Relaxed structures: ZnIn2SnAs4

In ZnIn2SnAs4, one As atom in 16 was replaced by P, Ge or Te. All runs used one cell of 32 atoms, in which the atoms and the lattice relaxed.

ZnIn2SnAs4 (I-42m), relaxed in r2SCAN+D3(BJ)+SOC:
{"group": "I-42m", "cell": {"a": 5.958, "c": 11.921}, "sites": [["As", "8i", 0.2391, 0.2391, 0.8807], ["In", "4d", 0, 0.5, 0.25], ["Sn", "2b", 0, 0, 0.5], ["Zn", "2a", 0, 0, 0]]}

ZnIn2SnAs4 (I-42m), relaxed in r2SCANh:
{"group": "I-42m", "cell": {"a": 5.972, "c": 11.974}, "sites": [["As", "8i", 0.2401, 0.2401, 0.8805], ["In", "4d", 0, 0.5, 0.25], ["Sn", "2b", 0, 0, 0.5], ["Zn", "2a", 0, 0, 0]]}

P substituting for As in ZnIn2SnAs4 (I-42m), 1 in 16, relaxed in r2SCAN:
32
Lattice="5.9788 5.9788 0 -5.9761 5.9761 0.0001 0.0012 5.9775 11.9567" pbc="T T T"
Zn -0.005 5.984 0.005
Sn -2.983 8.962 0.007
As 1.429 4.549 1.425
As 4.545 7.413 1.401
As 1.427 10.53 1.428
As -1.429 7.408 1.454
In -0.01 2.991 2.981
In -2.998 5.969 3.01
In 2.988 5.989 2.981
In 0.01 8.977 3.01
As -1.565 4.402 4.569
As -4.434 7.542 4.56
As 1.577 7.544 4.569
As -1.563 10.412 4.56
Sn 0.002 5.977 5.972
Zn 3.05 8.907 6.042
Zn -2.991 8.97 5.981
Sn -0.017 11.974 6
As -1.557 7.536 7.406
As -4.421 10.4 7.408
As 1.563 10.394 7.4
P -1.53 13.487 7.407
In -2.958 11.985 8.927
In -0.028 14.916 8.927
In 0.004 8.972 8.968
In 2.986 11.953 8.968
As 1.448 7.408 10.515
As -1.431 10.54 10.518
As 4.55 10.509 10.515
As 1.417 13.389 10.518
Zn 0.006 5.973 11.934
Sn -2.999 8.978 11.938

P substituting for As in ZnIn2SnAs4 (I-42m), 1 in 16, relaxed in PBEsol:
32
Lattice="5.9582 5.9582 0 -5.9544 5.9544 -0.0012 0.003 5.9551 11.9141" pbc="T T T"
Zn -0.006 5.964 0.005
Sn -2.972 8.93 0.006
As 1.416 4.542 1.419
As -1.416 7.374 1.45
As 4.537 7.379 1.394
As 1.415 10.501 1.42
In -0.011 2.981 2.97
In -2.988 5.946 2.999
In 2.977 5.97 2.97
In 0.012 8.946 2.999
As -4.41 7.524 4.544
As -1.566 10.368 4.544
As -1.569 4.377 4.555
As 1.581 7.527 4.555
Sn 0.003 5.956 5.949
Zn -2.979 8.937 5.96
Zn 3.046 8.871 6.025
Sn -0.014 11.93 5.977
As -1.557 7.516 7.379
As 1.569 10.347 7.37
As -4.397 10.355 7.379
P -1.527 13.443 7.38
In 0.007 8.94 8.935
In -2.945 11.943 8.892
In 2.977 11.91 8.935
In -0.027 14.861 8.892
As 1.438 7.373 10.478
As -1.417 10.51 10.48
As 4.543 10.478 10.478
As 1.406 13.333 10.48
Zn 0.008 5.95 11.89
Sn -2.987 8.945 11.894

P substituting for As in ZnIn2SnAs4 (I-42m), 1 in 16, relaxed in HSE06:
32
Lattice="5.9849 5.9849 0 -5.9829 5.9829 -0.0007 0.0017 5.9832 11.983" pbc="T T T"
Zn -0.006 5.991 0.005
Sn -2.987 8.972 0.005
As 1.441 4.544 1.434
As 4.54 7.43 1.41
As 1.438 10.532 1.436
As -1.441 7.426 1.462
In -0.01 2.994 2.988
In -3.002 5.976 3.016
In 2.991 5.995 2.988
In 0.009 8.987 3.016
As -1.557 4.417 4.573
As -4.449 7.54 4.565
As 1.568 7.542 4.573
As -1.555 10.434 4.565
Sn 0.002 5.983 5.985
Zn -2.994 8.979 5.994
Sn -0.018 11.988 6.015
Zn 3.051 8.918 6.054
As -1.549 7.534 7.428
As -4.435 10.42 7.428
As 1.554 10.416 7.422
P -1.521 13.491 7.429
In -2.961 11.998 8.946
In -0.028 14.93 8.946
In 0.004 8.981 8.988
In 2.989 11.966 8.988
As 1.46 7.424 10.533
As -1.442 10.541 10.535
As 4.545 10.51 10.533
As 1.429 13.412 10.535
Zn 0.007 5.978 11.96
Sn -3.002 8.987 11.965

P substituting for As in ZnIn2SnAs4 (I-42m), 1 in 16, relaxed in r2SCANh:
32
Lattice="5.9596 5.9596 0 -5.9572 5.9572 -0.0002 0.0014 5.9581 11.9485" pbc="T T T"
Zn -0.005 5.965 0.005
Sn -2.974 8.933 0.006
As 1.429 4.531 1.426
As 4.527 7.393 1.403
As 1.427 10.493 1.428
As -1.429 7.388 1.455
In -0.01 2.981 2.979
In -2.988 5.95 3.007
In 2.979 5.969 2.979
In 0.01 8.948 3.007
As -1.556 4.392 4.563
As -4.424 7.514 4.555
As 1.567 7.515 4.563
As -1.554 10.383 4.555
Sn 0.002 5.958 5.968
Zn -2.981 8.941 5.977
Zn 3.038 8.881 6.036
Sn -0.017 11.936 5.997
As -1.548 7.508 7.403
As -4.41 10.37 7.404
As 1.554 10.365 7.397
P -1.521 13.44 7.404
In -2.949 11.946 8.921
In -0.027 14.868 8.921
In 0.004 8.943 8.962
In 2.976 11.915 8.962
As 1.448 7.388 10.506
As -1.43 10.502 10.509
As 4.532 10.471 10.506
As 1.417 13.349 10.509
Zn 0.007 5.953 11.926
Sn -2.989 8.949 11.931

Ge substituting for As in ZnIn2SnAs4 (I-42m), 1 in 16, relaxed in r2SCAN:
32
Lattice="5.9472 5.9472 0 -5.98 5.98 0.0052 -0.0215 5.9687 12.0977" pbc="T T T"
Sn 2.97 8.925 0.019
Zn -0.039 11.934 0.038
As 1.413 4.534 1.448
As -1.443 7.39 1.409
As 1.405 10.489 1.446
As 4.52 7.374 1.478
In 0.009 2.979 3.047
In 2.969 5.938 3.047
In -2.986 5.984 3.01
In -0.037 8.933 3.01
As -1.566 4.423 4.595
As -4.412 7.512 4.606
As 1.524 7.513 4.595
As -1.565 10.359 4.606
Zn -3.011 8.958 6.048
Zn 2.935 8.959 6.025
Sn -0.014 5.962 6.065
Sn -0.075 11.969 6.079
As -1.578 7.525 7.492
As -4.432 10.379 7.511
As 1.518 10.377 7.474
Ge -1.653 13.547 7.459
In -0.017 8.949 9.067
In 2.946 11.912 9.067
In -2.985 11.975 9.097
In -0.081 14.88 9.097
As 1.388 7.38 10.663
As -1.458 10.493 10.655
As 4.514 10.507 10.663
As 1.402 13.352 10.655
Sn 2.944 8.95 12.092
Zn -0.027 11.921 12.084

Ge substituting for As in ZnIn2SnAs4 (I-42m), 1 in 16, relaxed in PBEsol:
32
Lattice="5.9265 5.9265 0 -5.9603 5.9603 0.0033 -0.0202 5.9466 12.0509" pbc="T T T"
Sn 2.96 8.893 0.018
Zn -0.04 11.893 0.04
As 1.401 4.526 1.443
As -1.431 7.358 1.397
As 1.393 10.46 1.439
As 4.512 7.341 1.474
In 0.012 2.966 3.037
In 2.96 5.914 3.037
In -2.973 5.964 2.996
In -0.038 8.9 2.996
As -1.566 4.402 4.576
As -4.389 7.491 4.59
As 1.525 7.493 4.576
As -1.564 10.316 4.59
Sn -0.014 5.94 6.044
Zn -3.003 8.929 6.025
Zn 2.917 8.936 5.993
Sn -0.077 11.93 6.058
As 1.518 10.335 7.444
Ge -1.66 13.513 7.426
As -1.581 7.508 7.461
As -4.41 10.336 7.482
In -0.016 8.915 9.031
In 2.938 11.869 9.031
In -2.974 11.933 9.059
In -0.08 14.826 9.059
As 1.376 7.343 10.62
As -1.444 10.462 10.612
As 4.51 10.477 10.62
As 1.391 13.297 10.612
Sn 2.935 8.918 12.043
Zn -0.024 11.877 12.036

Te substituting for As in ZnIn2SnAs4 (I-42m), 1 in 16, relaxed in r2SCAN:
32
Lattice="6.0374 6.0374 0 -6.0441 6.0441 0.0035 -0.0069 6.0443 12.0752" pbc="T T T"
Sn 3.014 3.023 0.011
Sn 3.033 9.042 0.046
Zn -0.015 12.09 0.053
As 1.43 4.607 1.434
As -1.438 7.476 1.404
As 4.603 7.472 1.484
As 1.438 10.636 1.451
In 0.009 3.03 3.013
In 3.007 6.028 3.013
In -3.004 6.057 2.982
In -0.02 9.042 2.982
As -1.571 4.488 4.564
As 1.549 7.608 4.564
As -4.416 7.653 4.555
As -1.616 10.454 4.555
Zn 2.89 9.185 5.902
Sn 0.102 11.973 5.889
Sn -0.018 6.055 6.04
Zn -3.006 9.044 6.04
As -1.587 7.624 7.479
As -4.463 10.5 7.458
As 1.578 10.497 7.509
Te -1.593 13.667 7.504
In -0.024 9.052 9.049
In 3.023 12.099 9.049
In -3.159 11.97 9.212
In 0.105 15.234 9.212
As 1.389 7.506 10.673
As -1.437 10.614 10.658
As 4.569 10.686 10.673
As 1.461 13.512 10.658
Zn -0.008 12.083 12.068

Te substituting for As in ZnIn2SnAs4 (I-42m), 1 in 16, relaxed in PBEsol:
32
Lattice="6.0148 6.0148 0 -6.0213 6.0213 0.0042 -0.0075 6.0223 12.017" pbc="T T T"
Sn 3.003 3.011 0.012
Sn 3.02 9.01 0.044
Zn -0.013 12.043 0.048
As 1.419 4.596 1.428
As -1.427 7.442 1.402
As 1.425 10.604 1.443
As 4.593 7.437 1.471
In 0.006 3.018 2.997
In -2.995 6.032 2.971
In 2.997 6.009 2.997
In -0.017 9.01 2.971
As -1.571 4.464 4.544
As -4.397 7.63 4.536
As 1.551 7.586 4.544
As -1.615 10.412 4.536
Zn 2.885 9.145 5.879
Sn 0.102 11.927 5.864
Sn -0.018 6.033 6.009
Zn -2.995 9.01 6.013
As -1.587 7.602 7.442
As -4.44 10.455 7.417
As 1.58 10.45 7.475
Te -1.59 13.62 7.463
In -0.027 9.02 9.007
In 3.01 12.056 9.007
In -3.147 11.927 9.164
In 0.103 15.177 9.164
As 1.376 7.474 10.622
As -1.425 10.583 10.609
As 4.555 10.653 10.622
As 1.446 13.455 10.609
Zn -0.009 12.039 12.013

Te substituting for As in ZnIn2SnAs4 (I-42m), 1 in 16, relaxed in r2SCAN+D3(BJ)+SOC:
32
Lattice="6.0051 6.0051 0 -6.0117 6.0117 0.0045 -0.0078 6.013 12.0085" pbc="T T T"
Sn 2.997 3.008 0.011
Sn 3.017 8.993 0.048
Zn -0.015 12.025 0.057
As 1.42 4.585 1.423
As -1.428 7.433 1.392
As 1.43 10.58 1.445
As 4.58 7.431 1.479
In 0.012 3.015 2.998
In -2.987 6.026 2.966
In 2.99 5.993 2.998
In -0.021 8.992 2.966
As -1.562 4.463 4.54
As -4.388 7.616 4.531
As 1.542 7.568 4.54
As -1.61 10.393 4.531
Zn 2.874 9.136 5.871
Sn 0.099 11.911 5.856
Sn -0.018 6.023 6.006
Zn -2.99 8.995 6.008
As -1.579 7.584 7.438
As -4.439 10.444 7.415
As 1.571 10.44 7.469
Te -1.59 13.6 7.465
In -0.024 9.004 8.999
In 3.006 12.034 8.999
In -3.145 11.908 9.162
In 0.102 15.155 9.162
As 1.377 7.466 10.616
As -1.43 10.558 10.598
As 4.545 10.633 10.616
As 1.452 13.44 10.598
Zn -0.008 12.019 11.996

Te substituting for As in ZnIn2SnAs4 (I-42m), 1 in 16, relaxed in HSE06:
32
Lattice="6.0484 6.0484 0 -6.0442 6.0442 0.0063 -0.0042 6.0526 12.114" pbc="T T T"
Sn 3.02 3.028 0.011
Sn 3.042 9.054 0.042
Zn -0.004 12.101 0.059
As 1.446 4.602 1.443
As -1.441 7.49 1.416
As 4.6 7.497 1.496
As 1.463 10.634 1.466
In 0.013 3.035 3.022
In 3.014 6.035 3.022
In -3.001 6.061 2.994
In -0.013 9.049 2.994
As -1.559 4.5 4.576
As -4.421 7.649 4.566
As 1.549 7.607 4.576
As -1.601 10.469 4.566
Zn 2.899 9.197 5.923
Sn 0.107 11.99 5.914
Sn -0.012 6.061 6.055
Zn -3.001 9.049 6.061
As -1.569 7.618 7.511
As -4.471 10.519 7.495
As 1.58 10.517 7.543
Te -1.579 13.676 7.544
In -0.016 9.06 9.077
In 3.037 12.112 9.077
In -3.157 11.985 9.242
In 0.111 15.254 9.242
As 1.405 7.527 10.705
As -1.444 10.612 10.684
As 4.57 10.692 10.705
As 1.484 13.541 10.684
Zn 0 12.096 12.102
